Magnetic moments of CsEuCl3 (Pnma)

The starting structure is Materials Project mp-1213256.

VASP relaxed the atoms and the lattice in PBE+U, with PBE PAW potentials (Cl, Cs_sv, Eu), a 520 eV cutoff, Gaussian smearing of 0.05 eV, U = 6 eV on Eu f and 3×2×3 k-points along the computed cell's own vectors. The spins are collinear and spin–orbit coupling is left out, so no moment has an orbital part. An atom's moment is the part within a sphere round it, so the atoms' moments needn't add up to the cell's. In a test, a search of spin orders like the one below ended with antiparallel spins for three in four known antiferromagnets, and with parallel ones for seven in eight ferromagnets.

Computing times, on virtual CPUs of a shared server
Method | k-points | Work | Runs | Total CPU time
PBE+U (VASP) | 3×2×3 | 1 cell of 20 atoms, relaxed | 5 | 9.1 h
A total includes any relaxation, mostly from another method's geometry, and further runs for band edges, spin states, other properties or references, whose cells and meshes can differ.

The PBE+U formation energy is against the pure elements, each relaxed by the same method. It includes the fitted corrections of Wang et al. (2021) that the Materials Project uses: −0.614 eV for each Cl. In a test on known compounds, such values lay typically 0.05 eV per atom from measured enthalpies, and over 0.18 in one case of ten. It doesn't show whether the crystal is stable against other compounds.

The crystal is orthorhombic, Pnma (No. 62), with a = 8.078 Å, b = 11.338 Å, c = 7.952 Å. These and the sites are of the conventional cell, and the computed one has 20 atoms.

Element | Site | Position | Spin moment in PBE+U (μB)
Cl | 8d | 0.2119, 0.0351, 0.2892 | −0.02
Cl | 4c | 0.0165, 1/4, 0.9330 | −0.02
Cs | 4c | 0.4581, 1/4, 0.0097 | 0.00
Eu | 4a | 0, 0, 0 | 6.74

Property | Method and value
Net spin moment of the 20-atom cell | PBE+U gives 28.00 μB
Formation energy | PBE+U gives −2.674 eV/atom
Volume | PBE+U gives 36.41 Å³ per atom

In PBE+U the state given has parallel spins, and a gap at the computed k-points. Its spins started with sizes of 7 μB on Eu. The crystal was first relaxed from a start with parallel spins, and two other patterns of signs were then tried at that geometry. The first state is the one given. The nearest other had antiparallel spins that cancel, and lay within 1 meV per atom of Eu of it, above or below. So small a difference leaves the true order open. The relaxation kept the symmetry of the atoms and their starting spins. Any distortions of under 0.02 Å were then averaged out.